Relaxed structures: Zr2Ge

In Zr2Ge, a fraction x of the Zr atoms was replaced by Ti. Every composition used one cell of 9 atoms with 6 of these sites, and the atoms and the lattice relaxed.

Zr2Ge (P-62m), relaxed in PBEsol (Quantum ESPRESSO):
{"group": "P-62m", "cell": {"a": 7.387, "c": 3.76}, "sites": [["Ge", "1a", 0, 0, 0], ["Ge", "2d", "1/3", "2/3", 0.5], ["Zr", "3f", 0, 0.4041, 0], ["Zr", "3g", 0, 0.7416, 0.5]]}

Zr4Ti2Ge3 (Amm2), relaxed in PBEsol (Quantum ESPRESSO):
{"group": "Amm2", "cell": {"a": 3.648, "b": 12.63, "c": 7.317}, "sites": [["Ge", "2a", 0, 0, 0.9999], ["Ge", "4e", 0.5, 0.1679, 0.4995], ["Ti", "4d", 0, 0.2007, 0.2013], ["Zr", "2a", 0, 0, 0.5972], ["Zr", "2b", 0.5, 0, 0.26], ["Zr", "4e", 0.5, 0.1335, 0.8706]]}

ZrTiGe (P-62m), relaxed in r2SCAN (VASP):
{"group": "P-62m", "cell": {"a": 7.309, "c": 3.634}, "sites": [["Ge", "1a", 0, 0, 0], ["Ge", "2d", "1/3", "2/3", 0.5], ["Ti", "3f", 0, 0.4015, 0], ["Zr", "3g", 0, 0.7348, 0.5]]}

ZrTiGe (P-62m), relaxed in PBEsol (Quantum ESPRESSO):
{"group": "P-62m", "cell": {"a": 7.262, "c": 3.579}, "sites": [["Ge", "1a", 0, 0, 0], ["Ge", "2d", "1/3", "2/3", 0.5], ["Ti", "3f", 0, 0.4008, 0], ["Zr", "3g", 0, 0.7338, 0.5]]}

ZrTi5Ge3 (Amm2), relaxed in PBEsol (Quantum ESPRESSO):
{"group": "Amm2", "cell": {"a": 3.508, "b": 12.073, "c": 7.069}, "sites": [["Ge", "2a", 0, 0, 0.9842], ["Ge", "4e", 0.5, 0.17, 0.5064], ["Ti", "2a", 0, 0, 0.6028], ["Ti", "4d", 0, 0.2029, 0.203], ["Ti", "4e", 0.5, 0.1316, 0.8672], ["Zr", "2b", 0.5, 0, 0.2596]]}

Ti2Ge (P-62m), relaxed in r2SCAN (VASP):
{"group": "P-62m", "cell": {"a": 6.935, "c": 3.517}, "sites": [["Ge", "1a", 0, 0, 0], ["Ge", "2d", "1/3", "2/3", 0.5], ["Ti", "3f", 0, 0.4027, 0], ["Ti", "3g", 0, 0.7408, 0.5]]}

Ti2Ge (P-62m), relaxed in PBEsol (Quantum ESPRESSO):
{"group": "P-62m", "cell": {"a": 6.893, "c": 3.47}, "sites": [["Ge", "1a", 0, 0, 0], ["Ge", "2d", "1/3", "2/3", 0.5], ["Ti", "3f", 0, 0.402, 0], ["Ti", "3g", 0, 0.7397, 0.5]]}
